Crystal record: ZrTi2VSi2Ge2 (Pmm2)

This crystal was derived from ZrTi2VSi4 (Pmm2; itself made from TiSi by substitution) by making a 1 + 1 superlattice of Si and Ge (001) planes (on the ordered crystal's own axes).

PBEsol: plane-wave DFT (Quantum ESPRESSO), gave the structure
PET-OMAD-S: machine-learned potential, relaxed for itself
r2SCAN+rVV10: meta-GGA DFT (VASP), at the PBEsol geometry

Computing times, on virtual CPUs of a shared server
Method | k-points | One run
PBEsol (Quantum ESPRESSO) | 11×9×5 | 3.8 min on 8 CPUs
r2SCAN+rVV10 (VASP) | 11×9×5 | not given
PET-OMAD-S | n/a | under 1 s on 1 CPU
One run is the wall time to compute the 8-atom cell from scratch, at fixed geometry with those k-points, plus any analysis of its bands, orbitals and charges, which differs between methods.

A machine-learned potential finds that this structure, once disturbed, distorts and gains at least 35 meV per atom. The density of states is a broadened average over interpolated bands, and can be 20% or more from the value at the Fermi level itself. The k-mesh alone can make changes of about 3% in the density of states, so its trend here is hardly resolved.

The crystal is orthorhombic (Pmm2). Its primitive cell in JSON:
{"lattice_angstrom": [[3.6374, 0.0, 0.0], [0.0, 4.4449, 0.0], [0.0, 0.0, 7.5483]], "species": ["Ge", "Ge", "Si", "Si", "Ti", "Ti", "V", "Zr"], "fractional": [[0.0, 0.5508, 0.2348], [0.5, 0.0508, 0.2384], [0.0, 0.5508, 0.7647], [0.5, 0.0508, 0.7612], [0.0, 0.0508, 0.5141], [0.5, 0.5508, 0.9945], [0.0, 0.0508, 0.9868], [0.5, 0.5508, 0.5054]]}

Method | Formation energy (eV/atom) | Volume per atom (Å³) | Density of states within 0.4 eV of E_F (states/eV per atom)
PBEsol | −0.488 | 15.25 | 0.63
PET-OMAD-S | −0.490 | 15.27 | n/a
r2SCAN+rVV10 | n/a | n/a | 0.54

It has no band gap in PBEsol, and the states at the Fermi level are mainly Ti d and V d.

At 0 K, PET-OMAD-S finds it unstable, with imaginary vibration at the zone centre (down to 37i cm⁻¹).